Relaxed structures: Sc3BiS6

Films of Sc3BiS6 with (010) faces were cut to different thicknesses. Each has the bulk's composition, and bare surfaces. Indices refer to the conventional cell of the ordered crystal (P21/m). The in-plane lattice was held at the bulk's, and all atoms relaxed.

Sc3BiS6 (P21/m), relaxed in HSE06 (our DFT code):
{"group": "P2_1/m", "cell": {"a": 10.715, "b": 3.808, "c": 10.856, "beta": 109.61}, "sites": [["Bi", "2e", 0.0345, 0.75, 0.1915], ["S", "2e", 0.0804, 0.25, 0.4162], ["S", "2e", 0.1214, 0.75, 0.9695], ["S", "2e", 0.2014, 0.25, 0.7531], ["S", "2e", 0.2777, 0.25, 0.2271], ["S", "2e", 0.3916, 0.75, 0.5577], ["S", "2e", 0.4803, 0.75, 0.1141], ["Sc", "2e", 0.1604, 0.75, 0.5857], ["Sc", "2e", 0.3307, 0.25, 0.005], ["Sc", "2e", 0.4412, 0.75, 0.3364]]}

Sc3BiS6 (P21/m), relaxed in r2SCAN+rVV10 (our DFT code):
{"group": "P2_1/m", "cell": {"a": 10.693, "b": 3.794, "c": 10.855, "beta": 109.63}, "sites": [["Bi", "2e", 0.0377, 0.75, 0.1923], ["S", "2e", 0.0811, 0.25, 0.416], ["S", "2e", 0.1229, 0.75, 0.9701], ["S", "2e", 0.2025, 0.25, 0.7531], ["S", "2e", 0.2774, 0.25, 0.2287], ["S", "2e", 0.3907, 0.75, 0.5572], ["S", "2e", 0.4809, 0.75, 0.1151], ["Sc", "2e", 0.1606, 0.75, 0.5862], ["Sc", "2e", 0.33, 0.25, 0.0041], ["Sc", "2e", 0.442, 0.75, 0.3372]]}

Sc3BiS6 (P21/m), relaxed in LDA (SIESTA):
{"group": "P2_1/m", "cell": {"a": 10.502, "b": 3.734, "c": 10.749, "beta": 109.58}, "sites": [["Bi", "2e", 0.0431, 0.75, 0.1952], ["S", "2e", 0.0836, 0.25, 0.4177], ["S", "2e", 0.1284, 0.75, 0.973], ["S", "2e", 0.2047, 0.25, 0.7529], ["S", "2e", 0.2786, 0.25, 0.229], ["S", "2e", 0.3889, 0.75, 0.5543], ["S", "2e", 0.4838, 0.75, 0.117], ["Sc", "2e", 0.1603, 0.75, 0.5875], ["Sc", "2e", 0.3303, 0.25, 0.0028], ["Sc", "2e", 0.4454, 0.75, 0.3383]]}

The (010) surface of Sc3BiS6 (P21/m), 3.8 Å film, relaxed in HSE06 (our DFT code):
20
Lattice="10.8557 -0.0169 0 -3.5817 10.0991 0 0 0 14.8791" pbc="T T F"
S 6.372 7.221 5.77
S -0.733 8.595 5.891
S 2.916 10.06 6.078
S 10.226 1.372 6.176
S 4.098 3.383 6.905
S -0.181 5.361 6.913
Sc -2.366 6.938 7
Sc 5.324 5.55 7.139
Sc 1.397 8.414 7.154
Bi 5.345 9.655 7.374
Bi 1.928 0.427 7.505
Sc 5.877 1.668 7.725
Sc 1.95 4.532 7.74
Sc 9.64 3.144 7.88
S 7.455 4.722 7.966
S 3.175 6.7 7.974
S -2.953 8.71 8.703
S 4.358 0.022 8.801
S 8.007 1.487 8.988
S 0.902 2.861 9.109

The (010) surface of Sc3BiS6 (P21/m), 3.8 Å film, relaxed in PBEsol (our DFT code):
20
Lattice="10.7958 0.0002 0 -3.5463 9.9735 0 0 0 14.8791" pbc="T T F"
S 6.32 7.191 5.772
S -0.743 8.498 5.886
S 2.902 9.911 6.095
S 10.211 1.372 6.176
S 4.023 3.322 6.88
Sc -2.353 6.882 6.998
S -0.153 5.398 7.058
Sc 5.28 5.463 7.092
Sc 1.363 8.291 7.176
Bi 5.355 9.475 7.368
Bi 1.895 0.499 7.511
Sc 5.886 1.682 7.703
Sc 1.969 4.511 7.787
S 7.402 4.576 7.822
Sc 9.602 3.092 7.881
S 3.227 6.651 7.999
S -2.962 8.602 8.703
S 4.347 0.063 8.784
S 7.992 1.475 8.993
S 0.93 2.783 9.107

The (010) surface of Sc3BiS6 (P21/m), 3.8 Å film, relaxed in r2SCAN (our DFT code):
20
Lattice="10.8821 -0.0199 0 -3.5932 10.1297 0 0 0 14.8791" pbc="T T F"
S 6.378 7.247 5.771
S -0.743 8.622 5.891
S 2.913 10.082 6.075
S 10.263 1.373 6.17
S 4.098 3.387 6.897
S -0.179 5.389 6.932
Sc -2.378 6.966 7.002
Sc 5.329 5.558 7.139
Sc 1.392 8.436 7.158
Bi 5.363 9.665 7.37
Bi 1.925 0.445 7.509
Sc 5.897 1.674 7.721
Sc 1.96 4.552 7.74
Sc 9.667 3.144 7.878
S 7.468 4.72 7.947
S 3.191 6.723 7.982
S -2.974 8.737 8.709
S 4.376 0.028 8.804
S 8.032 1.488 8.988
S 0.911 2.863 9.108

The (010) surface of Sc3BiS6 (P21/m), 3.8 Å film, relaxed in r2SCAN+rVV10 (our DFT code):
20
Lattice="10.8553 -0.0136 0 -3.5786 10.0768 0 0 0 14.8791" pbc="T T F"
S 6.36 7.234 5.761
S -0.744 8.588 5.876
S 2.913 10.028 6.08
S 10.237 1.372 6.173
S 4.069 3.362 6.882
S -0.164 5.396 6.979
Sc -2.366 6.939 6.992
Sc 5.31 5.528 7.109
Sc 1.38 8.384 7.158
Bi 5.358 9.599 7.374
Bi 1.918 0.465 7.505
Sc 5.896 1.679 7.721
Sc 1.966 4.535 7.77
Sc 9.643 3.124 7.887
S 7.441 4.667 7.9
S 3.208 6.701 7.997
S -2.96 8.692 8.706
S 4.363 0.035 8.799
S 8.021 1.476 9.003
S 0.916 2.829 9.118

The (010) surface of Sc3BiS6 (P21/m), 5.6 Å film, relaxed in HSE06 (our DFT code):
30
Lattice="10.8557 -0.0169 0 -3.5817 10.0991 0 0 0 16.7581" pbc="T T F"
S -1.398 8.607 4.919
S 3.436 2.54 5.305
S 6.298 6.761 6.26
Bi 1.748 0.468 6.358
S 0.118 5.206 6.359
S 3.213 9.722 6.447
Sc -2.175 6.847 6.51
S 9.984 1.514 6.623
Sc 2.352 4.459 6.601
Sc 5.233 1.474 6.665
S 4.046 0.076 8.379
S 1.908 2.889 8.379
S 5.817 3.077 8.379
Sc -0.513 3.544 8.379
S 8.406 5.12 8.379
Sc 5.962 5.649 8.379
S 3.295 6.07 8.379
Sc 2.411 8.58 8.379
S -2.524 8.69 8.379
Bi 5.78 9.847 8.379
Sc 5.233 1.474 10.093
S 9.984 1.514 10.135
Sc 2.352 4.459 10.157
Sc -2.175 6.847 10.248
S 3.213 9.722 10.311
Bi 1.748 0.468 10.4
S 0.118 5.206 10.399
S 6.298 6.761 10.498
S 3.436 2.54 11.453
S -1.398 8.607 11.839

The (010) surface of Sc3BiS6 (P21/m), 5.6 Å film, relaxed in PBEsol (our DFT code):
30
Lattice="10.7958 0.0002 0 -3.5463 9.9735 0 0 0 16.7581" pbc="T T F"
S -1.412 8.445 4.912
S 3.423 2.562 5.317
Bi 1.741 0.491 6.349
S 0.055 5.129 6.409
S 6.238 6.997 6.433
S 3.284 9.632 6.48
S 9.98 1.408 6.629
Sc 2.298 4.399 6.629
Sc -2.114 6.773 6.559
Sc 5.214 1.466 6.678
S 4.064 0.088 8.379
S 1.882 2.804 8.379
S 5.741 3.078 8.379
Sc -0.558 3.404 8.379
S 8.283 4.999 8.379
Sc 5.891 5.64 8.379
S 3.25 5.991 8.379
Sc 2.436 8.491 8.379
S -2.315 8.573 8.379
Bi 5.839 9.44 8.379
S 9.98 1.408 10.129
Sc 5.214 1.466 10.08
Sc 2.298 4.399 10.129
Sc -2.114 6.773 10.199
S 0.055 5.129 10.35
S 6.238 6.997 10.325
S 3.284 9.632 10.278
Bi 1.741 0.491 10.409
S 3.423 2.562 11.441
S -1.412 8.445 11.846

The (010) surface of Sc3BiS6 (P21/m), 5.6 Å film, relaxed in r2SCAN (our DFT code):
30
Lattice="10.8821 -0.0199 0 -3.5932 10.1297 0 0 0 16.7581" pbc="T T F"
S -1.376 8.628 4.923
S 3.448 2.549 5.306
Bi 1.752 0.475 6.348
S 6.314 6.786 6.266
S 0.128 5.249 6.362
Sc -2.175 6.872 6.518
S 3.21 9.724 6.452
S 9.99 1.533 6.619
Sc 2.362 4.479 6.6
Sc 5.243 1.463 6.663
S 4.048 0.072 8.379
S 1.907 2.905 8.379
S 5.843 3.067 8.379
Sc -0.522 3.559 8.379
S 8.419 5.122 8.379
Sc 5.971 5.651 8.379
S 3.313 6.083 8.379
Sc 2.386 8.574 8.379
S -2.535 8.717 8.379
Bi 5.77 9.878 8.379
Sc 5.243 1.463 10.096
S 9.99 1.533 10.139
Sc 2.362 4.479 10.158
Sc -2.175 6.872 10.24
S 3.21 9.724 10.306
Bi 1.752 0.475 10.41
S 0.128 5.249 10.396
S 6.314 6.786 10.492
S 3.448 2.549 11.452
S -1.376 8.628 11.835

The (010) surface of Sc3BiS6 (P21/m), 5.6 Å film, relaxed in r2SCAN+rVV10 (our DFT code):
30
Lattice="10.8553 -0.0136 0 -3.5786 10.0768 0 0 0 16.7581" pbc="T T F"
S -1.345 8.582 4.935
S 3.449 2.549 5.308
S 6.292 6.834 6.301
Bi 1.743 0.485 6.354
S 0.119 5.232 6.375
Sc -2.155 6.844 6.526
S 3.213 9.653 6.46
S 9.96 1.503 6.623
Sc 2.354 4.457 6.602
Sc 5.239 1.452 6.664
S 4.034 0.079 8.379
S 1.899 2.879 8.379
S 5.831 3.056 8.379
Sc -0.533 3.515 8.379
S 8.387 5.09 8.379
Sc 5.951 5.643 8.379
S 3.307 6.047 8.379
Sc 2.361 8.512 8.379
S -2.493 8.681 8.379
Bi 5.764 9.763 8.379
Sc 5.239 1.452 10.095
S 9.96 1.503 10.135
Sc 2.354 4.457 10.156
Sc -2.155 6.844 10.232
S 3.213 9.653 10.298
Bi 1.743 0.485 10.404
S 0.119 5.232 10.383
S 6.292 6.834 10.457
S 3.449 2.549 11.45
S -1.345 8.582 11.823

The (010) surface of Sc3BiS6 (P21/m), 7.5 Å film, relaxed in HSE06 (our DFT code):
40
Lattice="10.8557 -0.0169 0 -3.5817 10.0991 0 0 0 18.6372" pbc="T T F"
S -0.385 8.48 6.029
S 6.077 7.327 6.242
S 2.926 9.699 6.23
S 10.017 1.426 6.314
S 4.399 3.853 6.368
S -0.339 5.085 6.382
Sc -2.292 7.041 6.818
Sc 2.01 4.59 6.921
Bi 1.907 0.56 6.963
Sc 5.74 1.808 7.033
Bi 5.286 9.641 7.567
Sc 1.356 8.547 7.899
Sc 5.307 5.673 7.974
Sc -1.127 3.416 8.084
S 7.824 5.272 8.356
S 2.769 6.346 8.36
S -2.826 8.967 8.418
S 4.159 0.777 8.544
S 1.413 2.931 8.573
S 7.43 2.144 8.68
S -0.156 7.939 9.957
S 5.861 7.151 10.064
S 3.115 9.305 10.093
S 10.1 1.116 10.219
S 4.505 3.736 10.277
S -0.55 4.81 10.281
Sc 8.401 6.667 10.553
Sc 5.918 1.535 10.738
Sc 1.967 4.409 10.663
Bi 1.987 0.441 11.07
Sc 1.534 8.274 11.605
Sc 5.264 5.492 11.717
Bi 5.367 9.523 11.675
Sc 9.566 3.041 11.819
S 7.613 4.997 12.256
S 2.875 6.229 12.269
S -2.743 8.656 12.323
S 4.348 0.383 12.407
S 1.197 2.755 12.396
S 7.659 1.602 12.608

The (010) surface of Sc3BiS6 (P21/m), 7.5 Å film, relaxed in PBEsol (our DFT code):
40
Lattice="10.7958 0.0002 0 -3.5463 9.9735 0 0 0 18.6372" pbc="T T F"
S -0.395 8.294 6.138
S 6.013 7.147 6.315
S 2.886 9.492 6.253
S 10.007 1.354 6.351
S 4.315 3.764 6.388
S -0.387 4.971 6.414
Sc 1.964 4.52 6.931
Sc -2.317 6.851 6.863
Bi 1.835 0.515 7.031
Sc 5.681 1.739 7.002
Bi 5.234 9.459 7.63
Sc 1.352 8.43 7.974
Sc -1.117 3.306 8.144
Sc 5.246 5.496 8.055
S 7.754 5.127 8.425
S 2.712 6.222 8.444
S -2.853 8.747 8.511
S 4.15 0.797 8.59
S 7.407 2.059 8.607
S 1.437 2.883 8.603
S 5.813 7.091 10.035
S -0.158 7.915 10.03
S 3.099 9.176 10.047
S 10.102 1.227 10.126
S 4.537 3.752 10.193
S -0.505 4.847 10.212
Sc 8.367 6.667 10.493
Sc 2.003 4.478 10.583
Sc 5.898 1.544 10.663
Bi 2.015 0.515 11.007
Sc 1.569 8.235 11.636
Bi 5.414 9.459 11.606
Sc 5.286 5.454 11.706
Sc 9.567 3.123 11.774
S 7.637 5.003 12.223
S 2.934 6.21 12.25
S 1.237 2.827 12.322
S -2.757 8.62 12.287
S 4.363 0.482 12.384
S 7.645 1.679 12.499

The (010) surface of Sc3BiS6 (P21/m), 7.5 Å film, relaxed in r2SCAN (our DFT code):
40
Lattice="10.8821 -0.0199 0 -3.5932 10.1297 0 0 0 18.6372" pbc="T T F"
S -0.39 8.485 6.039
S 6.072 7.321 6.242
S 2.929 9.709 6.228
S 10.047 1.412 6.312
S 4.404 3.849 6.373
S -0.351 5.084 6.378
Sc -2.314 7.047 6.811
Sc 2.012 4.6 6.906
Bi 1.901 0.561 6.959
Sc 5.754 1.8 7.023
Bi 5.298 9.64 7.568
Sc 1.354 8.566 7.902
Sc 5.308 5.661 7.991
Sc -1.131 3.416 8.09
S 7.834 5.28 8.361
S 2.762 6.351 8.363
S -2.84 8.974 8.423
S 4.174 0.779 8.545
S 1.426 2.94 8.566
S 7.442 2.156 8.673
S -0.153 7.953 9.964
S 5.863 7.17 10.071
S 3.115 9.331 10.092
S 10.129 1.136 10.214
S 4.527 3.758 10.274
S -0.546 4.83 10.276
Sc 8.42 6.694 10.547
Sc 1.981 4.449 10.647
Sc 5.935 1.544 10.735
Bi 1.991 0.47 11.069
Sc 1.535 8.31 11.614
Sc 5.277 5.51 11.731
Bi 5.388 9.549 11.678
Sc 9.603 3.063 11.826
S 7.64 5.025 12.259
S 2.885 6.261 12.264
S -2.758 8.698 12.326
S 4.36 0.4 12.409
S 1.217 2.789 12.395
S 7.679 1.625 12.599

The (010) surface of Sc3BiS6 (P21/m), 7.5 Å film, relaxed in r2SCAN+rVV10 (our DFT code):
40
Lattice="10.8553 -0.0136 0 -3.5786 10.0768 0 0 0 18.6372" pbc="T T F"
S -0.385 8.418 6.066
S 2.927 9.622 6.234
S 10.029 1.377 6.321
S 6.049 7.259 6.26
S 4.38 3.817 6.368
S -0.369 5.035 6.382
Sc -2.311 6.977 6.819
Sc 1.995 4.567 6.903
Bi 1.885 0.545 6.973
Sc 5.738 1.772 7.001
Bi 5.286 9.56 7.588
Sc 1.358 8.517 7.93
Sc 5.289 5.596 8.02
Sc -1.131 3.369 8.109
S 7.81 5.233 8.384
S 2.74 6.297 8.394
S -2.832 8.9 8.447
S 4.168 0.787 8.552
S 7.423 2.129 8.649
S 1.432 2.915 8.572
S -0.147 7.934 9.988
S 5.845 7.149 10.065
S 3.109 9.277 10.085
S 10.109 1.163 10.191
S 4.536 3.766 10.243
S -0.533 4.83 10.253
Sc 8.408 6.695 10.528
Sc 1.988 4.467 10.617
Sc 5.919 1.546 10.707
Bi 1.99 0.503 11.049
Sc 1.539 8.291 11.637
Sc 5.282 5.496 11.734
Bi 5.392 9.518 11.664
Sc 9.588 3.086 11.818
S 7.646 5.028 12.255
S 2.897 6.246 12.269
S -2.753 8.686 12.316
S 4.349 0.441 12.403
S 1.228 2.804 12.377
S 7.662 1.645 12.571

The (010) surface of Sc3BiS6 (P21/m), 7.5 Å film, relaxed in LDA (SIESTA):
40
Lattice="10.7493 0.0061 0 -3.5256 9.8928 0 0 0 18.6372" pbc="T T F"
S -0.391 8.182 6.157
S 5.987 7.045 6.328
S 2.843 9.397 6.255
S 9.957 1.375 6.362
S 4.279 3.717 6.418
S -0.383 4.925 6.447
Sc -2.318 6.768 6.889
Bi 1.836 0.529 7.015
Sc 5.66 1.719 7.011
Sc 1.953 4.485 6.957
Bi 5.193 9.37 7.659
Sc 1.335 8.346 7.972
Sc 5.22 5.429 8.065
Sc -1.111 3.271 8.162
S 7.711 5.061 8.446
S 2.704 6.174 8.466
S -2.852 8.659 8.529
S 4.147 0.79 8.601
S 7.381 2.03 8.611
S 1.435 2.86 8.627
S 5.789 7.039 10.01
S -0.158 7.869 10.026
S 3.076 9.109 10.036
S 10.075 1.24 10.109
S 4.52 3.725 10.171
S -0.488 4.838 10.192
Sc 8.335 6.628 10.475
Sc 2.004 4.47 10.572
Sc 5.888 1.553 10.666
Bi 2.031 0.528 10.979
Sc 1.564 8.18 11.626
Bi 5.388 9.37 11.622
Sc 9.542 3.13 11.748
Sc 5.271 5.414 11.68
S 7.607 4.974 12.19
S 2.945 6.182 12.219
S 1.237 2.854 12.309
S -2.733 8.524 12.275
S 4.381 0.501 12.382
S 7.614 1.717 12.48
